Relaxed structures: ErNbO4

Biaxial strain was applied to ErNbO4 in the (001) plane. Positive strain is tensile. Indices refer to the conventional cell of the ordered crystal (I-4m2). The atoms and the rest of the lattice relaxed, so that the only stress is the imposed one.

ErNbO4 (I-4m2), -2% biaxial strain in the (001) plane, spin-polarized, relaxed in PBEsol:
{"group": "I-4m2", "cell": {"a": 3.913, "c": 11.111}, "sites": [["Er", "2a", 0, 0, 0], ["Nb", "2c", 0, 0.5, 0.25], ["O", "4e", 0, 0, 0.2215], ["O", "4f", 0, 0.5, 0.0726]]}

ErNbO4 (I-4m2), -1% biaxial strain in the (001) plane, spin-polarized, relaxed in PBEsol:
{"group": "I-4m2", "cell": {"a": 3.953, "c": 10.955}, "sites": [["Er", "2a", 0, 0, 0], ["Nb", "2c", 0, 0.5, 0.25], ["O", "4e", 0, 0, 0.2229], ["O", "4f", 0, 0.5, 0.0708]]}

ErNbO4 (I-4m2), +1% biaxial strain in the (001) plane, spin-polarized, relaxed in PBEsol:
{"group": "I-4m2", "cell": {"a": 4.033, "c": 10.677}, "sites": [["Er", "2a", 0, 0, 0], ["Nb", "2c", 0, 0.5, 0.25], ["O", "4e", 0, 0, 0.225], ["O", "4f", 0, 0.5, 0.0674]]}

ErNbO4 (I-4m2), +2% biaxial strain in the (001) plane, spin-polarized, relaxed in PBEsol:
{"group": "I-4m2", "cell": {"a": 4.073, "c": 10.553}, "sites": [["Er", "2a", 0, 0, 0], ["Nb", "2c", 0, 0.5, 0.25], ["O", "4e", 0, 0, 0.2258], ["O", "4f", 0, 0.5, 0.0658]]}

ErNbO4 (I-4m2), +2% biaxial strain in the (001) plane, other dimensions held, spin-polarized, relaxed in PBEsol:
{"group": "I-4m2", "cell": {"a": 4.073, "c": 10.809}, "sites": [["Er", "2a", 0, 0, 0], ["Nb", "2c", 0, 0.5, 0.25], ["O", "4e", 0, 0, 0.2243], ["O", "4f", 0, 0.5, 0.069]]}
